Relaxed structures: SrCa2O3

In SrCa2O3, a fraction x of the Sr atoms was replaced by Ba. Every composition used one cell of 12 atoms with 2 of these sites, and the atoms and the lattice relaxed.

SrCa2O3 (P-3m1), relaxed in r2SCAN (VASP):
{"group": "P-3m1", "cell": {"a": 3.484, "c": 8.555}, "sites": [["Ca", "2d", "1/3", "2/3", 0.34], ["O", "1b", 0, 0, 0.5], ["O", "2d", "1/3", "2/3", 0.8201], ["Sr", "1a", 0, 0, 0]]}

SrCa2O3 (P-3m1), relaxed in PBEsol (GPAW):
{"group": "P-3m1", "cell": {"a": 3.46, "c": 8.497}, "sites": [["Ca", "2d", "1/3", "2/3", 0.34], ["O", "1b", 0, 0, 0.5], ["O", "2d", "1/3", "2/3", 0.82], ["Sr", "1a", 0, 0, 0]]}

BaSrCa4O6 (C2/m), relaxed in PBEsol (GPAW):
{"group": "C2/m", "cell": {"a": 18.317, "b": 3.5, "c": 6.078, "beta": 109.37}, "sites": [["Ba", "2a", 0, 0, 0], ["Ca", "4i", 0.1718, 0, 0.5073], ["Ca", "4i", 0.1721, 0.5, 0.0035], ["O", "4i", 0.0916, 0, 0.7483], ["O", "4i", 0.0961, 0.5, 0.2732], ["O", "4i", 0.2487, 0, 0.2428], ["Sr", "2d", 0, 0.5, 0.5]]}

BaCa2O3 (P-3m1), relaxed in r2SCAN (VASP):
{"group": "P-3m1", "cell": {"a": 3.553, "c": 8.852}, "sites": [["Ba", "1a", 0, 0, 0], ["Ca", "2d", "1/3", "2/3", 0.6528], ["O", "1b", 0, 0, 0.5], ["O", "2d", "1/3", "2/3", 0.1947]]}

BaCa2O3 (P-3m1), relaxed in PBEsol (GPAW):
{"group": "P-3m1", "cell": {"a": 3.538, "c": 8.793}, "sites": [["Ba", "1a", 0, 0, 0], ["Ca", "2d", "1/3", "2/3", 0.3474], ["O", "1b", 0, 0, 0.5], ["O", "2d", "1/3", "2/3", 0.8046]]}
